Relaxed structures: TaMo3S6Se2

The amount of As in TaMo3S6Se2 was varied, by putting it in place of one S atom (site 1 of 6) in cells of 24 and 12 atoms. In each cell the atoms and the lattice relaxed.

TaMo3S6Se2 (Pm), relaxed in PBE+D3(BJ) (VASP):
{"group": "Pm", "cell": {"a": 5.574, "b": 3.22, "c": 12.197, "beta": 90.21}, "sites": [["Mo", "1a", 0.6662, 0, 0.7503], ["Mo", "1b", 0.1661, 0.5, 0.7498], ["Mo", "1b", 0.8343, 0.5, 0.25], ["S", "1a", 0.3326, 0, 0.6238], ["S", "1a", 0.3328, 0, 0.8764], ["S", "1a", 0.6717, 0, 0.3758], ["S", "1b", 0.163, 0.5, 0.1225], ["S", "1b", 0.8309, 0.5, 0.6236], ["S", "1b", 0.8347, 0.5, 0.8763], ["Se", "1a", 0.6705, 0, 0.108], ["Se", "1b", 0.1647, 0.5, 0.3938], ["Ta", "1a", 0.3324, 0, 0.2498]]}

TaMo3S6Se2 (Pm), relaxed in rev-vdW-DF2 (CP2K):
{"group": "Pm", "cell": {"a": 5.619, "b": 3.247, "c": 12.463, "beta": 90.2}, "sites": [["Mo", "1a", 0.6656, 0, 0.7502], ["Mo", "1b", 0.1656, 0.5, 0.7496], ["Mo", "1b", 0.8347, 0.5, 0.25], ["S", "1a", 0.3321, 0, 0.8742], ["S", "1a", 0.3322, 0, 0.6259], ["S", "1a", 0.6711, 0, 0.3729], ["S", "1b", 0.165, 0.5, 0.1262], ["S", "1b", 0.8304, 0.5, 0.6256], ["S", "1b", 0.8341, 0.5, 0.8739], ["Se", "1a", 0.6704, 0, 0.1103], ["Se", "1b", 0.166, 0.5, 0.3913], ["Ta", "1a", 0.3328, 0, 0.25]]}

As substituting for S (site 1 of 6) in TaMo3S6Se2 (Pm), 8.33% As, relaxed in PBE+D3(BJ) (VASP):
24
Lattice="-5.5489 -3.22 -0.0012 5.5489 -3.22 0.0012 0.001 -3.22 12.2784" pbc="T T T"
Se -1.828 -3.22 1.302
Se 3.733 -3.22 1.304
S 0.893 -4.83 1.49
S 0.893 -1.611 1.49
Ta -3.695 -3.22 3.001
Mo -0.968 -4.813 3.06
Ta 1.886 -3.22 3.052
Mo -0.968 -1.627 3.06
S -1.836 -6.44 4.609
Se -4.627 -4.827 4.796
Se 0.921 -4.833 4.798
As -1.774 -3.22 4.872
S 1.854 -6.44 7.667
S -0.931 -4.829 7.664
S 4.617 -4.831 7.665
S 1.852 -3.22 7.664
Mo 0.925 -8.05 9.206
Mo -1.851 -6.44 9.211
Mo 3.699 -6.44 9.213
Mo 0.925 -4.83 9.206
S -0.922 -8.05 10.75
S -3.707 -6.44 10.753
S 1.842 -6.44 10.755
S -0.922 -4.83 10.75

As substituting for S (site 1 of 6) in TaMo3S6Se2 (Pm), 8.33% As, relaxed in rev-vdW-DF2 (CP2K):
24
Lattice="-5.5992 -3.2482 -0.0037 5.5992 -3.2482 0.0037 0.0064 -3.2482 12.5659" pbc="T T T"
Se -1.845 -3.248 1.356
Se 3.764 -3.248 1.359
S 0.911 -4.872 1.568
S 0.911 -1.624 1.568
Mo -0.976 -4.855 3.123
Ta -3.722 -3.248 3.063
Ta 1.908 -3.248 3.118
Mo -0.976 -1.642 3.123
S -1.856 -6.496 4.669
Se -4.663 -4.868 4.862
Se 0.936 -4.876 4.865
As -1.793 -3.248 4.946
S 1.871 -6.496 7.885
S -0.935 -4.873 7.88
S 4.664 -4.871 7.884
S 1.872 -3.248 7.881
Mo 0.936 -8.121 9.429
Mo -1.866 -6.496 9.432
Mo 3.735 -6.496 9.435
Mo 0.936 -4.872 9.429
S -0.929 -8.121 10.976
S -3.738 -6.496 10.98
S 1.861 -6.496 10.983
S -0.929 -4.872 10.976

As substituting for S (site 1 of 6) in TaMo3S6Se2 (Pm), 16.7% As, relaxed in PBE+D3(BJ) (VASP):
12
Lattice="0 -3.1987 0 -5.573 0 -0.0017 -0.002 0 -12.3256" pbc="T T T"
Se -1.835 0 -11.024
S -4.697 -1.599 -10.851
Mo -0.986 -1.599 -9.267
Ta -3.693 0 -9.318
Se -4.652 -1.599 -7.54
As -1.844 0 -7.447
S -0.925 -1.599 -4.631
S -3.702 0 -4.632
Mo -4.637 -1.599 -3.089
Mo -1.852 0 -3.082
S -0.916 -1.599 -1.542
S -3.712 0 -1.539

As substituting for S (site 1 of 6) in TaMo3S6Se2 (Pm), 16.7% As, relaxed in rev-vdW-DF2 (CP2K):
12
Lattice="0 -3.2307 0 -5.6233 0 -0.0014 -0.0013 0 -12.638" pbc="T T T"
Se -1.852 0 -11.284
S -4.73 -1.615 -11.089
Ta -3.722 0 -9.572
Mo -0.993 -1.615 -9.518
Se -4.685 -1.615 -7.789
As -1.857 0 -7.687
S -0.934 -1.615 -4.698
S -3.742 0 -4.7
Mo -4.682 -1.615 -3.151
Mo -1.873 0 -3.148
S -0.929 -1.615 -1.602
S -3.749 0 -1.597
